Relaxed structures: Cu2ZnSnSSe3

In Cu2ZnSnSSe3, one S atom in 4 was replaced by P, Cl or Br. All runs used one cell of 32 atoms, in which the atoms and the lattice relaxed.

Cu2ZnSnSSe3 (P1), relaxed in r2SCAN+D3(BJ)-ATM:
32
Lattice="-5.6176 5.6075 -0.0117 8.3863 2.7897 -5.5825 -2.7863 -8.4133 -5.5931" pbc="T T T"
Zn 2.893 -2.939 -11.157
Se -1.24 -1.545 -9.786
Se 1.332 1.368 -9.786
Cu 0.137 -2.812 -8.252
Sn -2.776 -0.107 -8.329
Sn 2.826 -0.11 -8.321
Cu 0.121 2.792 -8.255
Se -1.292 -4.19 -6.868
S -4.188 -1.534 -6.897
S 1.414 -1.537 -6.889
Se -1.308 1.415 -6.871
Se 4.294 1.412 -6.863
S 1.399 4.068 -6.892
Cu -2.832 -2.804 -5.617
Cu 2.77 -2.807 -5.608
Zn -5.509 -0.124 -5.577
Zn 0.093 -0.127 -5.569
Cu 2.755 2.797 -5.611
Zn 0.077 5.478 -5.572
Se -4.024 -4.338 -4.195
Se -1.453 -1.425 -4.195
Se -4.04 1.267 -4.198
Se 1.562 1.264 -4.189
Se -1.468 4.18 -4.198
Se 4.134 4.177 -4.189
Cu -2.663 0 -2.664
Sn -5.576 2.705 -2.742
Sn 0.026 2.702 -2.733
Cu -2.679 5.604 -2.667
S -1.386 1.275 -1.301
Se -4.108 4.227 -1.283
Cu -0.03 0.005 -0.02

P substituting for S in Cu2ZnSnSSe3 (P1), 1 in 4, relaxed in r2SCAN:
32
Lattice="-5.6209 5.6064 -0.0024 8.4255 2.8145 -5.6348 -2.8069 -8.4401 -5.633" pbc="T T T"
Cu 5.6 -5.61 -11.265
Zn 2.932 -2.917 -11.231
Se -1.243 -1.55 -9.87
Se 1.379 1.381 -9.862
Sn -2.762 -0.095 -8.385
Cu 0.168 -2.817 -8.35
Sn 2.771 -0.186 -8.331
Cu 0.129 2.8 -8.339
S -4.179 -1.535 -6.954
S 1.415 4.087 -6.953
Se -1.281 -4.185 -6.935
P 1.393 -1.659 -6.911
Se -1.276 1.425 -6.92
Se 4.295 1.416 -6.949
Cu -2.813 -2.8 -5.653
Cu 2.766 2.791 -5.669
Cu 2.794 -2.831 -5.638
Zn 0.161 -0.179 -5.64
Zn -5.517 -0.134 -5.609
Zn 0.069 5.506 -5.633
Se 4.165 4.182 -4.263
Se -4.035 -4.319 -4.235
Se -1.462 -1.399 -4.214
Se -4.047 1.255 -4.197
Se 1.556 1.29 -4.213
Se -1.458 4.188 -4.219
Cu -2.676 -0.016 -2.656
Sn -5.595 2.717 -2.749
Sn 0.032 2.716 -2.724
Cu -2.669 5.628 -2.687
S -1.39 1.271 -1.302
Se -4.107 4.241 -1.289

P substituting for S in Cu2ZnSnSSe3 (P1), 1 in 4, relaxed in PBEsol:
32
Lattice="-5.5846 5.5688 -0.0025 8.3649 2.7895 -5.6001 -2.7813 -8.3759 -5.5954" pbc="T T T"
Cu 5.565 -5.57 -11.193
Zn 2.915 -2.896 -11.162
Se -1.208 -1.545 -9.814
Se 1.348 1.382 -9.806
Cu 0.163 -2.809 -8.306
Sn 2.744 -0.19 -8.277
Sn -2.741 -0.092 -8.332
Cu 0.13 2.785 -8.285
Se -1.255 -4.126 -6.878
P 1.379 -1.672 -6.851
S -4.158 -1.541 -6.9
Se -1.254 1.437 -6.867
Se 4.267 1.423 -6.899
S 1.393 4.04 -6.9
Cu -2.791 -2.777 -5.619
Zn 0.158 -0.173 -5.608
Zn -5.474 -0.13 -5.575
Cu -2.796 2.745 -5.591
Cu 2.741 2.77 -5.636
Zn 0.066 5.468 -5.599
Se -3.983 -4.29 -4.212
Se -1.472 -1.374 -4.199
Se -3.994 1.237 -4.176
Se 1.564 1.273 -4.194
Se -1.473 4.171 -4.201
Se 4.112 4.159 -4.249
Sn -5.557 2.702 -2.734
Sn 0.029 2.699 -2.704
Cu -2.655 5.59 -2.671
Cu -2.655 -0.016 -2.637
S -1.39 1.241 -1.282
Se -4.072 4.238 -1.272

P substituting for S in Cu2ZnSnSSe3 (P1), 1 in 4, relaxed in r2SCAN+D3(BJ)-ATM:
32
Lattice="-5.5975 5.5819 -0.0024 8.3901 2.8017 -5.6121 -2.7942 -8.4021 -5.6091" pbc="T T T"
Cu 5.578 -5.585 -11.218
Zn 2.92 -2.903 -11.184
Se -1.236 -1.545 -9.831
Se 1.372 1.377 -9.823
Sn -2.748 -0.093 -8.35
Cu 0.165 -2.808 -8.319
Sn 2.758 -0.186 -8.297
Cu 0.129 2.788 -8.305
Se -1.273 -4.164 -6.905
P 1.387 -1.656 -6.881
S -4.162 -1.528 -6.924
Se -1.266 1.421 -6.89
Se 4.277 1.411 -6.92
S 1.407 4.069 -6.923
Cu -2.799 -2.786 -5.63
Zn 0.16 -0.178 -5.618
Zn -5.492 -0.133 -5.587
Cu -2.812 2.76 -5.613
Cu 2.753 2.778 -5.645
Zn 0.068 5.481 -5.61
Se -4.014 -4.299 -4.218
Se -1.458 -1.389 -4.198
Se -4.028 1.248 -4.179
Se 1.55 1.283 -4.197
Se -1.455 4.172 -4.202
Se 4.145 4.165 -4.248
Sn -5.571 2.706 -2.738
Sn 0.031 2.703 -2.712
Cu -2.659 5.604 -2.676
Cu -2.666 -0.016 -2.643
S -1.386 1.264 -1.294
Se -4.088 4.226 -1.283

Cl substituting for S in Cu2ZnSnSSe3 (P1), 1 in 4, relaxed in r2SCAN:
32
Lattice="-5.6622 5.6332 0.0102 8.5214 2.8492 -5.7167 -2.8005 -8.4658 -5.6177" pbc="T T T"
Se -1.16 -1.452 -9.929
Cu -0.013 -2.983 -8.541
Sn 2.945 -0.155 -8.476
Sn -2.738 -0.07 -8.426
Cu 0.264 2.873 -8.405
Se -1.286 -4.21 -6.965
S -4.175 -1.501 -6.991
Se -1.23 1.48 -6.992
Se 4.395 1.476 -6.969
S 1.494 4.152 -6.989
Cl 1.187 -1.693 -6.693
Cu -2.77 -8.396 -5.662
Cu -2.831 -2.802 -5.712
Cu 2.851 2.845 -5.712
Zn 0.153 5.588 -5.681
Zn -5.467 -5.743 -5.61
Zn -5.53 -0.121 -5.637
Zn -0.028 -0.039 -5.476
Cu -2.639 2.635 -5.461
Se -3.935 -4.384 -4.299
Se 1.605 1.319 -4.271
Se -1.411 4.281 -4.259
Se 4.269 4.27 -4.314
Se -7.056 -1.391 -4.239
Se -1.515 -1.442 -4.173
Se -4.08 1.245 -4.188
Sn 0.027 2.725 -2.781
Sn -5.606 2.726 -2.727
Cu -2.693 5.657 -2.708
Cu -2.718 -0.016 -2.632
S -1.39 1.28 -1.346
Se -4.111 4.269 -1.293

Cl substituting for S in Cu2ZnSnSSe3 (P1), 1 in 4, relaxed in PBEsol:
32
Lattice="-5.6237 5.601 0.0061 8.45 2.8234 -5.6512 -2.7883 -8.4202 -5.5857" pbc="T T T"
Se -1.151 -1.48 -9.859
Cu 0.005 -2.943 -8.429
Sn -2.743 -0.092 -8.356
Sn 2.937 -0.118 -8.426
Cu 0.232 2.834 -8.311
Se -1.282 -4.168 -6.89
S -4.183 -1.54 -6.92
Se -1.232 1.485 -6.931
Se 4.364 1.479 -6.886
S 1.455 4.083 -6.913
Cl 1.245 -1.65 -6.719
Cu -2.826 -2.799 -5.655
Zn -5.459 -5.726 -5.583
Zn -5.501 -0.13 -5.601
Cu 2.819 2.824 -5.645
Zn 0.147 5.527 -5.62
Zn -0.03 -0.028 -5.44
Cu -2.652 2.646 -5.446
Se -3.909 -4.392 -4.267
Se 4.194 4.242 -4.268
Se -7.06 -1.381 -4.219
Se -1.522 -1.43 -4.171
Se -4.035 1.225 -4.184
Se 1.615 1.292 -4.237
Se -1.438 4.259 -4.227
Sn 0.02 2.705 -2.752
Sn -5.569 2.705 -2.711
Cu -2.682 5.618 -2.681
Cu -2.696 -0.017 -2.634
S -1.4 1.242 -1.319
Se -4.077 4.267 -1.271
Cu 0.012 0.051 -0.04

Cl substituting for S in Cu2ZnSnSSe3 (P1), 1 in 4, relaxed in r2SCAN+D3(BJ)-ATM:
32
Lattice="-5.6365 5.6061 0.0121 8.4866 2.8373 -5.696 -2.7863 -8.4257 -5.5911" pbc="T T T"
Se -1.144 -1.444 -9.884
Cu 0.007 -2.953 -8.487
Sn 2.935 -0.17 -8.434
Sn -2.721 -0.068 -8.391
Cu 0.269 2.855 -8.37
S -4.153 -1.493 -6.962
Se -1.222 1.481 -6.964
S 1.491 4.134 -6.96
Se -1.275 -4.192 -6.934
Se 4.376 1.468 -6.939
Cl 1.172 -1.701 -6.652
Cu -2.811 -2.788 -5.693
Cu 2.841 2.833 -5.687
Zn 0.158 5.563 -5.655
Cu -2.755 -8.356 -5.633
Zn -5.439 -5.715 -5.583
Zn -5.501 -0.124 -5.61
Zn -0.033 -0.034 -5.451
Cu -2.64 2.638 -5.453
Se -3.909 -4.362 -4.282
Se 1.601 1.313 -4.256
Se 4.25 4.256 -4.299
Se -7.016 -1.391 -4.213
Se -1.513 -1.434 -4.153
Se -4.057 1.239 -4.17
Se -1.405 4.264 -4.245
Sn 0.024 2.711 -2.771
Sn -5.579 2.713 -2.715
Cu -2.679 5.629 -2.698
Cu -2.71 -0.018 -2.618
S -1.384 1.271 -1.337
Se -4.09 4.252 -1.285

Br substituting for S in Cu2ZnSnSSe3 (P1), 1 in 4, relaxed in r2SCAN:
32
Lattice="-5.6833 5.6679 0.0012 8.5168 2.8394 -5.7012 -2.8084 -8.5065 -5.6515" pbc="T T T"
Se -1.211 -1.484 -9.982
Cu -0.073 -3.063 -8.653
Sn 2.981 -0.056 -8.611
Sn -2.773 -0.097 -8.44
Cu 0.223 2.876 -8.377
Se -1.295 -4.207 -6.985
S -4.22 -1.524 -6.993
Se -1.255 1.476 -7.003
Se 4.37 1.453 -6.953
S 1.461 4.147 -6.982
Br 1.324 -1.626 -6.836
Zn -5.495 -5.783 -5.66
Cu -2.863 -2.822 -5.713
Zn -5.57 -0.1 -5.677
Cu 2.82 2.84 -5.707
Zn 0.113 5.578 -5.681
Zn -0.066 0.02 -5.443
Cu -2.614 2.596 -5.413
Se -3.942 -4.453 -4.318
Se -7.154 -1.345 -4.298
Se 4.264 4.24 -4.326
Se -1.523 -1.453 -4.196
Se -4.109 1.231 -4.198
Se 1.596 1.326 -4.237
Se -1.432 4.287 -4.231
Sn 0.023 2.747 -2.753
Sn -5.628 2.746 -2.738
Cu -2.716 5.685 -2.693
Cu -2.733 -0.033 -2.643
S -1.406 1.276 -1.357
Se -4.127 4.29 -1.288
Cu 0.015 0.054 -0.058

Br substituting for S in Cu2ZnSnSSe3 (P1), 1 in 4, relaxed in PBEsol:
32
Lattice="-5.6401 5.6282 0.0001 8.4491 2.8176 -5.6496 -2.7915 -8.4503 -5.6132" pbc="T T T"
Sn 2.973 -0.037 -8.56
Cu -0.041 -3.007 -8.538
Sn -2.762 -0.109 -8.374
Cu 0.21 2.843 -8.294
Se -1.285 -4.158 -6.917
S -4.208 -1.545 -6.926
Se -1.249 1.479 -6.941
Se 4.344 1.461 -6.886
S 1.437 4.09 -6.912
Br 1.338 -1.62 -6.821
Cu -2.851 -2.812 -5.663
Cu 2.794 2.815 -5.654
Zn -5.534 -0.102 -5.637
Zn 0.113 5.529 -5.627
Zn -0.064 0.018 -5.403
Cu -2.629 2.614 -5.406
Se -3.904 -4.448 -4.288
Se -7.134 -1.332 -4.273
Se 4.2 4.212 -4.289
Se 1.605 6.958 -4.298
Se -1.532 -1.445 -4.18
Se -4.059 1.214 -4.184
Se 1.61 1.299 -4.213
Se -1.45 4.266 -4.208
Sn -5.585 2.722 -2.718
Sn 0.021 2.725 -2.732
Cu -2.695 5.641 -2.671
Cu -2.709 -0.034 -2.638
S -1.41 1.24 -1.336
Se -4.089 4.28 -1.266
Cu 0.006 0.046 -0.057
Zn -2.677 2.692 -0.011

Br substituting for S in Cu2ZnSnSSe3 (P1), 1 in 4, relaxed in r2SCAN+D3(BJ)-ATM:
32
Lattice="-5.6572 5.6421 0.0019 8.4809 2.8289 -5.6796 -2.7955 -8.4684 -5.6252" pbc="T T T"
Se -1.198 -1.476 -9.938
Cu -0.057 -3.035 -8.599
Sn 2.967 -0.063 -8.573
Sn -2.757 -0.095 -8.405
Cu 0.228 2.863 -8.34
Se -1.288 -4.187 -6.952
S -4.2 -1.516 -6.963
Se -1.247 1.473 -6.975
S 1.458 4.131 -6.951
Se 4.35 1.446 -6.924
Br 1.315 -1.628 -6.804
Cu -2.849 -2.809 -5.689
Zn -5.543 -0.1 -5.652
Cu 2.81 2.828 -5.681
Zn 0.117 5.555 -5.656
Zn -5.47 -5.758 -5.635
Zn -0.069 0.021 -5.418
Cu -2.61 2.595 -5.4
Se -3.922 -4.435 -4.3
Se -7.12 -1.341 -4.277
Se 4.246 4.226 -4.309
Se -1.519 -1.447 -4.177
Se -4.088 1.225 -4.181
Se 1.592 1.319 -4.222
Se -1.426 4.272 -4.217
Sn -5.601 2.733 -2.726
Sn 0.023 2.736 -2.742
Cu -2.702 5.659 -2.684
Cu -2.723 -0.036 -2.631
S -1.402 1.268 -1.352
Se -4.105 4.274 -1.282
Cu 0.014 0.052 -0.059
